Ga4AsTe3 (Cmmm)

This crystal was modelled from Sc4AsTe3 (Cmmm) by replacing Sc by Ga.

Method
We optimised the atoms and lattice with plane-wave r2SCAN in VASP, keeping the symmetry. For comparison we relaxed it with PBEsol (VASP) and the machine-learned potential PET-OMAD-S.

Computing times, on virtual CPUs of a shared AMD EPYC server
Method | k-points | One run
r2SCAN (VASP) | 5×5×9 | 3.2 min on 4 CPUs
PBEsol (VASP) | 5×5×9 | 4.4 min on 1 CPU
OFR2 (VASP) | 5×5×9 | 3.4 min on 2 CPUs
HSE06 (VASP) | 4×4×8 | 18 min on 16 CPUs
PET-OMAD-S | n/a | under 1 s on 1 CPU
One run is the wall time to compute the 8-atom cell from scratch, at fixed geometry with those k-points, plus any analysis of its bands, orbitals and charges, which differs between methods. HSE06 (VASP) takes its exact exchange from every second k-point along each axis.

A machine-learned potential finds that this structure, once disturbed, distorts and gains at least 37 meV per atom. The density of states is a broadened average over interpolated bands, and can be 20% or more from the value at the Fermi level itself.

Structure
The crystal is orthorhombic (Cmmm). Its primitive cell in POSCAR format:
Ga4AsTe3
1.0
4.0601 -5.7322 0
4.0601 5.7322 0
0 0 4.0246
Ga As Te
4 1 3
Direct
0.2723 0.2723 0
0.7277 0.7277 0
0.7373 0.2627 0.5
0.2627 0.7373 0.5
0.5 0.5 0.5
0 0 0.5
0 0.5 0
0.5 0 0

Stability
At 0 K, PET-OMAD-S finds no imaginary vibration in a supercell of 64 atoms.

Properties
Property | Method and value
Formation energy (eV/atom) | r2SCAN gives −0.177, PBEsol gives −0.178, PET-OMAD-S gives −0.168
Volume per atom (Å³) | r2SCAN gives 23.42, PBEsol gives 22.84, PET-OMAD-S gives 22.87
Bulk modulus (GPa) | PET-OMAD-S gives 60
Density of states at E_F (states/eV per atom) | r2SCAN gives 0.28, PBEsol gives 0.30

It has no band gap in r2SCAN, and the states at the Fermi level are mainly Ga s and Te p. It has none in HSE06 either.